Relaxed structures: Hf5Si3

In Hf5Si3, one Si atom in 12 was replaced by Ni, Zn or Pb. All runs used one cell of 32 atoms, in which the atoms and the lattice relaxed.

Ni substituting for Si in Hf5Si3 (P63/mcm), 1 in 12, relaxed in r2SCAN:
{"group": "Amm2", "cell": {"a": 11.009, "b": 13.554, "c": 7.856}, "sites": [["Hf", "2a", 0, 0, 0.2505], ["Hf", "2b", 0.5, 0, 0.2504], ["Hf", "4c", 0.2505, 0, 0.7486], ["Hf", "4d", 0, 0.1262, 0.8743], ["Hf", "4e", 0.5, 0.1224, 0.8724], ["Hf", "8f", 0.125, 0.1662, 0.4996], ["Hf", "8f", 0.2477, 0.1247, 0.1258], ["Hf", "8f", 0.3753, 0.1643, 0.5014], ["Ni", "2b", 0.5, 0, 0.6105], ["Si", "2a", 0, 0, 0.6098], ["Si", "4c", 0.2519, 0, 0.3907], ["Si", "4d", 0, 0.1953, 0.1948], ["Si", "4e", 0.5, 0.195, 0.1944], ["Si", "8f", 0.2506, 0.1953, 0.8053]]}

Ni substituting for Si in Hf5Si3 (P63/mcm), 1 in 12, relaxed in PBEsol:
{"group": "Amm2", "cell": {"a": 10.92, "b": 13.481, "c": 7.811}, "sites": [["Hf", "2a", 0, 0, 0.2488], ["Hf", "2b", 0.5, 0, 0.2497], ["Hf", "4c", 0.2496, 0, 0.7495], ["Hf", "4d", 0, 0.122, 0.8732], ["Hf", "4e", 0.5, 0.1259, 0.8747], ["Hf", "8f", 0.1246, 0.164, 0.5014], ["Hf", "8f", 0.2519, 0.1244, 0.1253], ["Hf", "8f", 0.3747, 0.1663, 0.4997], ["Ni", "2a", 0, 0, 0.6096], ["Si", "2b", 0.5, 0, 0.6088], ["Si", "4c", 0.2486, 0, 0.3913], ["Si", "4d", 0, 0.1957, 0.1949], ["Si", "4e", 0.5, 0.1957, 0.1953], ["Si", "8f", 0.249, 0.1958, 0.8049]]}

Zn substituting for Si in Hf5Si3 (P63/mcm), 1 in 12, relaxed in r2SCAN:
{"group": "Amm2", "cell": {"a": 11.003, "b": 13.611, "c": 7.869}, "sites": [["Hf", "2a", 0, 0, 0.2485], ["Hf", "2b", 0.5, 0, 0.2524], ["Hf", "4c", 0.2533, 0, 0.7499], ["Hf", "4d", 0, 0.1256, 0.8757], ["Hf", "4e", 0.5, 0.1267, 0.8738], ["Hf", "8f", 0.1258, 0.1673, 0.4991], ["Hf", "8f", 0.2519, 0.126, 0.1263], ["Hf", "8f", 0.3755, 0.1665, 0.4998], ["Si", "2b", 0.5, 0, 0.6098], ["Si", "4c", 0.2478, 0, 0.3911], ["Si", "4d", 0, 0.1953, 0.1952], ["Si", "4e", 0.5, 0.1952, 0.1952], ["Si", "8f", 0.2499, 0.1948, 0.8045], ["Zn", "2a", 0, 0, 0.6084]]}

Zn substituting for Si in Hf5Si3 (P63/mcm), 1 in 12, relaxed in PBEsol:
{"group": "Amm2", "cell": {"a": 10.921, "b": 13.537, "c": 7.824}, "sites": [["Hf", "2a", 0, 0, 0.2473], ["Hf", "2b", 0.5, 0, 0.2514], ["Hf", "4c", 0.2532, 0, 0.7508], ["Hf", "4d", 0, 0.1253, 0.8762], ["Hf", "4e", 0.5, 0.1263, 0.8742], ["Hf", "8f", 0.1256, 0.1671, 0.4992], ["Hf", "8f", 0.2516, 0.1255, 0.1259], ["Hf", "8f", 0.3754, 0.1666, 0.4998], ["Si", "2b", 0.5, 0, 0.6088], ["Si", "4c", 0.2482, 0, 0.3918], ["Si", "4d", 0, 0.1958, 0.1956], ["Si", "4e", 0.5, 0.1956, 0.1956], ["Si", "8f", 0.2497, 0.1953, 0.8042], ["Zn", "2a", 0, 0, 0.608]]}

Pb substituting for Si in Hf5Si3 (P63/mcm), 1 in 12, relaxed in r2SCAN:
{"group": "Amm2", "cell": {"a": 11.029, "b": 13.757, "c": 7.89}, "sites": [["Hf", "2a", 0, 0, 0.2509], ["Hf", "2b", 0.5, 0, 0.237], ["Hf", "4c", 0.2394, 0, 0.7511], ["Hf", "4d", 0, 0.1277, 0.8724], ["Hf", "4e", 0.5, 0.1328, 0.8823], ["Hf", "8f", 0.1241, 0.1666, 0.4993], ["Hf", "8f", 0.249, 0.1273, 0.1279], ["Hf", "8f", 0.3722, 0.1718, 0.4975], ["Pb", "2b", 0.5, 0, 0.6099], ["Si", "2a", 0, 0, 0.6086], ["Si", "4c", 0.2495, 0, 0.3905], ["Si", "4d", 0, 0.1949, 0.1944], ["Si", "4e", 0.5, 0.1955, 0.1983], ["Si", "8f", 0.2487, 0.1941, 0.8042]]}

Pb substituting for Si in Hf5Si3 (P63/mcm), 1 in 12, relaxed in PBEsol:
{"group": "Amm2", "cell": {"a": 10.947, "b": 13.681, "c": 7.846}, "sites": [["Hf", "2a", 0, 0, 0.2498], ["Hf", "2b", 0.5, 0, 0.2358], ["Hf", "4c", 0.2396, 0, 0.7521], ["Hf", "4d", 0, 0.1272, 0.8728], ["Hf", "4e", 0.5, 0.1322, 0.8828], ["Hf", "8f", 0.124, 0.1665, 0.4993], ["Hf", "8f", 0.249, 0.1269, 0.1275], ["Hf", "8f", 0.3722, 0.1718, 0.4976], ["Pb", "2b", 0.5, 0, 0.6088], ["Si", "2a", 0, 0, 0.6077], ["Si", "4c", 0.2497, 0, 0.3915], ["Si", "4d", 0, 0.1953, 0.1948], ["Si", "4e", 0.5, 0.196, 0.1987], ["Si", "8f", 0.2485, 0.1945, 0.8038]]}
